Relaxed structures: Li2YBiTe4

In Li2YBiTe4, one Bi atom in 4 was replaced by Mg, Ti or Sn. All runs used one cell of 32 atoms, in which the atoms and the lattice relaxed.

Li2YBiTe4 (P2/m), relaxed in r2SCAN:
{"group": "P2/m", "cell": {"a": 7.539, "b": 4.377, "c": 7.61, "beta": 109.69}, "sites": [["Bi", "1g", 0.5, 0, 0.5], ["Li", "1a", 0, 0, 0], ["Li", "1f", 0, 0.5, 0.5], ["Te", "2m", 0.2465, 0, 0.7515], ["Te", "2n", 0.2419, 0.5, 0.2433], ["Y", "1e", 0.5, 0.5, 0]]}

Li2YBiTe4 (P2/m), relaxed in PBEsol:
{"group": "P2/m", "cell": {"a": 7.378, "b": 4.314, "c": 7.501, "beta": 109.78}, "sites": [["Bi", "1g", 0.5, 0, 0.5], ["Li", "1a", 0, 0, 0], ["Li", "1f", 0, 0.5, 0.5], ["Te", "2m", 0.2414, 0, 0.7504], ["Te", "2n", 0.2359, 0.5, 0.2412], ["Y", "1e", 0.5, 0.5, 0]]}

Li2YBiTe4 (P2/m), relaxed in r2SCAN+D3(BJ):
{"group": "P2/m", "cell": {"a": 7.448, "b": 4.342, "c": 7.549, "beta": 109.76}, "sites": [["Bi", "1g", 0.5, 0, 0.5], ["Li", "1a", 0, 0, 0], ["Li", "1f", 0, 0.5, 0.5], ["Te", "2m", 0.243, 0, 0.7504], ["Te", "2n", 0.2383, 0.5, 0.2423], ["Y", "1e", 0.5, 0.5, 0]]}

Mg substituting for Bi in Li2YBiTe4 (P2/m), 1 in 4, relaxed in r2SCAN:
{"group": "C2/m", "cell": {"a": 17.422, "b": 8.65, "c": 12.307, "beta": 90.89}, "sites": [["Bi", "2b", 0, 0.5, 0], ["Bi", "4i", 0.2488, 0.5, 0.5006], ["Li", "2c", 0, 0, 0.5], ["Li", "2d", 0, 0.5, 0.5], ["Li", "4i", 0.2381, 0.5, 0.0008], ["Li", "8j", 0.1231, 0.2439, 0.2444], ["Mg", "2a", 0, 0, 0], ["Te", "4i", 0.0016, 0.5, 0.2535], ["Te", "4i", 0.0017, 0, 0.2481], ["Te", "4i", 0.2485, 0.5, 0.2477], ["Te", "4i", 0.2497, 0.5, 0.7543], ["Te", "8j", 0.1206, 0.2499, 0.4992], ["Te", "8j", 0.125, 0.2401, 0.0023], ["Y", "8j", 0.1235, 0.2476, 0.7532]]}

Mg substituting for Bi in Li2YBiTe4 (P2/m), 1 in 4, relaxed in PBEsol:
{"group": "C2/m", "cell": {"a": 17.124, "b": 8.526, "c": 12.076, "beta": 91.6}, "sites": [["Bi", "2b", 0, 0.5, 0], ["Bi", "4i", 0.2491, 0.5, 0.5009], ["Li", "2c", 0, 0, 0.5], ["Li", "2d", 0, 0.5, 0.5], ["Li", "4i", 0.2389, 0.5, 0.0006], ["Li", "8j", 0.1235, 0.2459, 0.2473], ["Mg", "2a", 0, 0, 0], ["Te", "4i", 0.0029, 0, 0.2502], ["Te", "4i", 0.0029, 0.5, 0.2559], ["Te", "4i", 0.2472, 0.5, 0.2457], ["Te", "4i", 0.2487, 0, 0.2429], ["Te", "8j", 0.1186, 0.25, 0.4969], ["Te", "8j", 0.1267, 0.2388, 0.0045], ["Y", "8j", 0.1236, 0.2479, 0.7526]]}

Mg substituting for Bi in Li2YBiTe4 (P2/m), 1 in 4, relaxed in r2SCAN+D3(BJ):
{"group": "C2/m", "cell": {"a": 17.235, "b": 8.584, "c": 12.184, "beta": 91.17}, "sites": [["Bi", "2b", 0, 0.5, 0], ["Bi", "4i", 0.2488, 0.5, 0.5007], ["Li", "2c", 0, 0, 0.5], ["Li", "2d", 0, 0.5, 0.5], ["Li", "4i", 0.239, 0.5, 0.001], ["Li", "8j", 0.1232, 0.2448, 0.2455], ["Mg", "2a", 0, 0, 0], ["Te", "4i", 0.0025, 0.5, 0.2547], ["Te", "4i", 0.0026, 0, 0.2487], ["Te", "4i", 0.2473, 0.5, 0.2465], ["Te", "4i", 0.2491, 0, 0.2445], ["Te", "8j", 0.1195, 0.2497, 0.4979], ["Te", "8j", 0.1259, 0.2396, 0.0037], ["Y", "8j", 0.1236, 0.2475, 0.7532]]}

Ti substituting for Bi in Li2YBiTe4 (P2/m), 1 in 4, spin-polarized, relaxed in r2SCAN:
{"group": "C2/m", "cell": {"a": 17.337, "b": 8.687, "c": 12.28, "beta": 90.16}, "sites": [["Bi", "2b", 0, 0.5, 0], ["Bi", "4i", 0.2492, 0.5, 0.5008], ["Li", "2c", 0, 0, 0.5], ["Li", "2d", 0, 0.5, 0.5], ["Li", "4i", 0.241, 0.5, 0.0021], ["Li", "8j", 0.1251, 0.2484, 0.2474], ["Te", "4i", 0.0017, 0.5, 0.2541], ["Te", "4i", 0.0025, 0, 0.2352], ["Te", "4i", 0.2485, 0.5, 0.2469], ["Te", "4i", 0.2497, 0.5, 0.7558], ["Te", "8j", 0.12, 0.2459, 0.5002], ["Te", "8j", 0.1215, 0.2337, 0.0029], ["Ti", "2a", 0, 0, 0], ["Y", "8j", 0.1238, 0.2486, 0.7538]]}

Ti substituting for Bi in Li2YBiTe4 (P2/m), 1 in 4, spin-polarized, relaxed in PBEsol:
{"group": "C2/m", "cell": {"a": 17.003, "b": 8.558, "c": 12.058, "beta": 90.41}, "sites": [["Bi", "2b", 0, 0.5, 0], ["Bi", "4i", 0.2489, 0.5, 0.5013], ["Li", "2c", 0, 0, 0.5], ["Li", "2d", 0, 0.5, 0.5], ["Li", "4i", 0.2371, 0.5, 0.0018], ["Li", "8j", 0.1255, 0.2489, 0.2502], ["Te", "4i", 0.0038, 0.5, 0.2562], ["Te", "4i", 0.0044, 0, 0.2371], ["Te", "4i", 0.2474, 0.5, 0.2448], ["Te", "4i", 0.249, 0, 0.2415], ["Te", "8j", 0.1181, 0.2467, 0.4986], ["Te", "8j", 0.1219, 0.2304, 0.0056], ["Ti", "2a", 0, 0, 0], ["Y", "8j", 0.123, 0.2481, 0.7543]]}

Ti substituting for Bi in Li2YBiTe4 (P2/m), 1 in 4, spin-polarized, relaxed in r2SCAN+D3(BJ):
{"group": "C2/m", "cell": {"a": 17.151, "b": 8.619, "c": 12.161, "beta": 90.44}, "sites": [["Bi", "2b", 0, 0.5, 0], ["Bi", "4i", 0.249, 0.5, 0.5007], ["Li", "2c", 0, 0, 0.5], ["Li", "2d", 0, 0.5, 0.5], ["Li", "4i", 0.2404, 0.5, 0.0017], ["Li", "8j", 0.1251, 0.2486, 0.2482], ["Te", "4i", 0.0028, 0.5, 0.2552], ["Te", "4i", 0.0034, 0, 0.2366], ["Te", "4i", 0.2474, 0.5, 0.2456], ["Te", "4i", 0.2491, 0, 0.2432], ["Te", "8j", 0.1189, 0.246, 0.4988], ["Te", "8j", 0.1226, 0.2335, 0.004], ["Ti", "2a", 0, 0, 0], ["Y", "8j", 0.1238, 0.2487, 0.7536]]}

Ti substituting for Bi in Li2YBiTe4 (P2/m), 1 in 4, spin-polarized, relaxed in HSE06:
{"group": "C2/m", "cell": {"a": 17.241, "b": 8.647, "c": 12.224, "beta": 90.21}, "sites": [["Bi", "2b", 0, 0.5, 0], ["Bi", "4i", 0.2493, 0.5, 0.5009], ["Li", "2c", 0, 0, 0.5], ["Li", "2d", 0, 0.5, 0.5], ["Li", "4i", 0.2403, 0.5, 0.0029], ["Li", "8j", 0.1255, 0.2506, 0.2457], ["Te", "4i", 0.0018, 0.5, 0.2545], ["Te", "4i", 0.003, 0, 0.2329], ["Te", "4i", 0.2477, 0.5, 0.2476], ["Te", "4i", 0.2489, 0, 0.2442], ["Te", "8j", 0.1198, 0.2448, 0.5004], ["Te", "8j", 0.1224, 0.2346, 0.003], ["Ti", "2a", 0, 0, 0], ["Y", "8j", 0.1248, 0.2496, 0.7545]]}

Sn substituting for Bi in Li2YBiTe4 (P2/m), 1 in 4, relaxed in r2SCAN:
{"group": "C2/m", "cell": {"a": 17.378, "b": 8.722, "c": 12.367, "beta": 90.61}, "sites": [["Bi", "2b", 0, 0.5, 0], ["Bi", "4i", 0.2499, 0, 0.5002], ["Li", "2c", 0, 0, 0.5], ["Li", "2d", 0, 0.5, 0.5], ["Li", "4i", 0.2489, 0.5, 0.9999], ["Li", "8j", 0.1243, 0.2486, 0.2494], ["Sn", "2a", 0, 0, 0], ["Te", "4i", 0.0009, 0.5, 0.2528], ["Te", "4i", 0.0011, 0, 0.2491], ["Te", "4i", 0.2486, 0.5, 0.2477], ["Te", "4i", 0.2492, 0, 0.2474], ["Te", "8j", 0.1208, 0.2496, 0.4993], ["Te", "8j", 0.1277, 0.2464, 0.0013], ["Y", "8j", 0.1248, 0.2496, 0.7503]]}

Sn substituting for Bi in Li2YBiTe4 (P2/m), 1 in 4, relaxed in PBEsol:
{"group": "C2/m", "cell": {"a": 17.047, "b": 8.601, "c": 12.149, "beta": 91.08}, "sites": [["Bi", "2b", 0, 0.5, 0], ["Bi", "4i", 0.2499, 0, 0.5002], ["Li", "2c", 0, 0, 0.5], ["Li", "2d", 0, 0.5, 0.5], ["Li", "4i", 0.2485, 0.5, 0.9997], ["Li", "8j", 0.1242, 0.249, 0.2499], ["Sn", "2a", 0, 0, 0], ["Te", "4i", 0.0024, 0.5, 0.2549], ["Te", "4i", 0.0024, 0, 0.2514], ["Te", "4i", 0.2469, 0.5, 0.2455], ["Te", "4i", 0.2474, 0, 0.2455], ["Te", "8j", 0.1188, 0.25, 0.4973], ["Te", "8j", 0.1298, 0.2465, 0.0034], ["Y", "8j", 0.125, 0.2496, 0.7503]]}

Sn substituting for Bi in Li2YBiTe4 (P2/m), 1 in 4, relaxed in r2SCAN+D3(BJ):
{"group": "C2/m", "cell": {"a": 17.191, "b": 8.654, "c": 12.247, "beta": 90.87}, "sites": [["Bi", "2b", 0, 0.5, 0], ["Bi", "4i", 0.25, 0, 0.5001], ["Li", "2c", 0, 0, 0.5], ["Li", "2d", 0, 0.5, 0.5], ["Li", "4i", 0.2488, 0.5, 0.0001], ["Li", "8j", 0.1243, 0.2488, 0.2495], ["Sn", "2a", 0, 0, 0], ["Te", "4i", 0.002, 0.5, 0.254], ["Te", "4i", 0.0022, 0, 0.2501], ["Te", "4i", 0.2474, 0.5, 0.2464], ["Te", "4i", 0.2481, 0, 0.2463], ["Te", "8j", 0.1196, 0.2496, 0.498], ["Te", "8j", 0.1287, 0.2462, 0.0026], ["Y", "8j", 0.1249, 0.2496, 0.7503]]}
